Relaxed structures: Al2AsSb

Films of Al2AsSb with (11-20) faces were cut to different thicknesses. Each has the bulk's composition, and bare surfaces. Indices refer to the conventional cell of the ordered crystal (P3m1). The in-plane lattice was held at the bulk's, and all atoms relaxed.

The (11-20) surface of Al2AsSb (P3m1), 4.2 Å film, relaxed in PBE (Quantum ESPRESSO):
8
Lattice="6.9489 0 0 0 7.3023 0 0 0 15.1093" pbc="T T F"
Sb 4.467 1.135 6.1
As 1.006 6.167 6.441
Al 6.871 0.908 7.215
Al 3.278 6.394 7.292
Al 3.278 2.743 7.818
Al 6.871 4.559 7.894
As 1.006 2.516 8.669
Sb 4.467 4.786 9.009

The (11-20) surface of Al2AsSb (P3m1), 6.3 Å film, relaxed in PBE (Quantum ESPRESSO):
12
Lattice="6.9489 0 0 0 7.3023 0 0 0 17.2186" pbc="T T F"
Sb 4.383 1.409 6.154
As 0.901 5.988 6.402
Al 3.234 6.47 6.923
Al 6.837 0.824 7.01
Al 3.506 2.225 8.609
As 0.965 2.447 8.609
Sb 4.463 4.79 8.609
Al 0.27 4.97 8.609
Al 6.837 0.824 10.209
Al 3.234 6.47 10.296
As 0.901 5.988 10.816
Sb 4.383 1.409 11.065

The (11-20) surface of Al2AsSb (P3m1), 8.4 Å film, relaxed in PBE (Quantum ESPRESSO):
16
Lattice="6.9489 0 0 0 7.3023 0 0 0 19.3279" pbc="T T F"
Sb 4.374 1.355 6.045
As 0.892 6.034 6.508
Al 6.755 0.831 7.117
Al 3.215 6.523 7.053
Al 3.462 2.307 8.4
As 0.948 2.45 8.604
Al 0.215 4.903 8.607
Sb 4.432 4.806 8.674
Sb 4.432 1.155 10.654
Al 0.215 1.252 10.721
As 0.948 6.101 10.724
Al 3.462 5.958 10.928
Al 6.755 4.482 12.21
Al 3.215 2.872 12.275
As 0.892 2.383 12.82
Sb 4.374 5.006 13.283
